Crystal record: AsSbSTe2 (R3m)

AsSbSTe2 was built from BiSbSTe2 (R3m; itself made from Sb2Te3 by substitution) by replacing Bi by As.

How was it computed?
We optimised the atoms and lattice with plane-wave PBE+D3(BJ) in GPAW, keeping the symmetry. For comparison we relaxed it with the machine-learned potential PET-OMat-S+D3(BJ).

Computing times, on virtual CPUs of a shared server
Method | k-points | One run
PBE+D3(BJ) (GPAW) | 10×10×10 | 3.4 min on 8 CPUs
PET-OMat-S+D3(BJ) | n/a | under 1 s on 1 CPU
One run is the wall time to compute the 5-atom cell from scratch, at fixed geometry with those k-points, plus any analysis of its bands, orbitals and charges, which differs between methods.

The formation energy's elemental references include the S8 molecule.

Where are the atoms?
The crystal is trigonal (R3m). Its primitive cell in POSCAR format:
AsSbSTe2
1.0
2.0054 1.1578 9.4515
-2.0054 1.1578 9.4515
0 -2.3156 9.4515
S Sb Te As
1 1 2 1
Direct
0.9964 0.9964 0.9964
0.3881 0.3881 0.3881
0.2204 0.2204 0.2204
0.7858 0.7858 0.7858
0.6093 0.6093 0.6093

Sb has 3 S at 2.85 and 3 Te at 2.95 Å.

What is known of its stability?
At 0 K, PET-OMat-S+D3(BJ) finds no imaginary vibration at the zone centre.

What does the calculation predict?
Method | Formation energy (eV/atom) | Volume per atom (Å³) | Bulk modulus (GPa)
PBE+D3(BJ) | −0.150 | 26.33 | n/a
PET-OMat-S+D3(BJ) | −0.137 | 26.66 | 40